Tetragonal CaPt2B2C from first principles

CaPt2B2C was built from SrPt2B2C (I4/mmm) by replacing Sr by Ca.

How was it computed?
The DFT code relaxed the cell in r2SCAN, with the DFT code's soft PAW datasets, plane waves to 500 eV, Gaussian smearing of 0.1 eV. A copy was also relaxed with PBEsol.

Computing times, on virtual CPUs of a shared AMD EPYC server
Method | k-points | One run
r2SCAN | 11×11×11 | 67 s on 1 CPU
PBEsol | 11×11×11 | 39 s on 1 CPU
r2SCAN+rVV10 | 11×11×11 | 35 s on 1 CPU
HSE06 | 9×9×9 | 45 s on 6 CPUs
One run is the wall time to compute the 6-atom cell from scratch, at fixed geometry with those k-points, plus any analysis of its bands, orbitals and charges, which differs between methods.

The formation energy's elemental references include diamond-cubic C. The plasma energy is the unscreened one, from the bands' slopes on the Fermi surface, which was sampled on a fine grid of its own, and not on the k-mesh. It is not the plasmon's energy, which is shifted by transitions between bands. Among metals that have been measured, Drude fits to optical data mostly come within 10% of such values for simple and noble metals. They are up to about 40% lower for transition metals and their compounds, and lower still for strongly correlated ones. The mean over directions is a root mean square. Spin-orbit coupling can matter with Pt: in tests on metals with 5d elements, it lowered the plasma energy by 5% typically and 17% at most. The resistivity is only the part that phonons cause in a perfect, ordered crystal, by the Boltzmann equation with harmonic phonons and no thermal expansion. In tests, half of 74 compounds measured 1.1 to 2 times r2SCAN's value, or 1.2 to 2.1 times PBEsol's, in part from their defects. A quarter measured more, carbides often several times as much, and a few about a third less than was computed. Spin-orbit coupling is left out, and can matter with Pt: in tests with Ta, W, Re, Ir and Pt, leaving it out put the resistivity 4 to 36% low. The mean over directions is the inverse of the mean conductivity, and is near a polycrystal's value.

What does the calculation predict?
Formation energy (eV/atom): r2SCAN gives −0.614, PBEsol gives −0.533
Volume per atom (Å³): r2SCAN gives 12.92, PBEsol gives 12.74
Resistivity from phonons at 300 K (mean over directions), in μΩ cm: r2SCAN gives 16.5, PBEsol gives 15.0
Drude plasma energy (mean over directions), in eV: r2SCAN gives 3.60, PBEsol gives 3.67

It has no band gap in r2SCAN. It has none in HSE06 either.

What is known of its stability?
At 0 K, r2SCAN finds no imaginary vibration in a supercell of 384 atoms.

Where are the atoms?
{"space_group": "I4/mmm (No. 139)", "abc_angstrom": [3.825, 3.825, 10.597], "angles": [90, 90, 90], "sites": [["B", "4e", 0, 0, 0.3619], ["C", "2b", 0, 0, 0.5], ["Ca", "2a", 0, 0, 0], ["Pt", "4d", 0, 0.5, 0.25]]}